Relaxed structures: Pb2HfTiO6

Biaxial strain was applied to Pb2HfTiO6 in the (001) plane. Positive strain is tensile. The atoms and the rest of the lattice relaxed, so that the only stress is the imposed one.

Pb2HfTiO6 (I4/m), -0.75% biaxial strain in the (001) plane, relaxed in PBE (Quantum ESPRESSO):
{"group": "I4/m", "cell": {"a": 5.671, "c": 8.22}, "sites": [["Hf", "2b", 0, 0, 0.5], ["O", "4e", 0, 0, 0.244], ["O", "8h", 0.204, 0.7183, 0], ["Pb", "4d", 0, 0.5, 0.25], ["Ti", "2a", 0, 0, 0]]}

Pb2HfTiO6 (I4/m), -1.5% biaxial strain in the (001) plane, relaxed in PBE (Quantum ESPRESSO):
{"group": "I4/m", "cell": {"a": 5.628, "c": 8.272}, "sites": [["Hf", "2b", 0, 0, 0.5], ["O", "4e", 0, 0, 0.2446], ["O", "8h", 0.2007, 0.7156, 0], ["Pb", "4d", 0, 0.5, 0.25], ["Ti", "2a", 0, 0, 0]]}

Pb2HfTiO6 (I4/m), -2.25% biaxial strain in the (001) plane, relaxed in PBE (Quantum ESPRESSO):
{"group": "I4/m", "cell": {"a": 5.585, "c": 8.329}, "sites": [["Hf", "2b", 0, 0, 0.5], ["O", "4e", 0, 0, 0.2451], ["O", "8h", 0.1973, 0.7127, 0], ["Pb", "4d", 0, 0.5, 0.25], ["Ti", "2a", 0, 0, 0]]}

Pb2HfTiO6 (I4/m), -2.25% biaxial strain in the (001) plane, other dimensions held, relaxed in PBE (Quantum ESPRESSO):
{"group": "I4/m", "cell": {"a": 5.585, "c": 8.17}, "sites": [["Hf", "2b", 0, 0, 0.5], ["O", "4e", 0, 0, 0.2441], ["O", "8h", 0.1991, 0.714, 0], ["Pb", "4d", 0, 0.5, 0.25], ["Ti", "2a", 0, 0, 0]]}
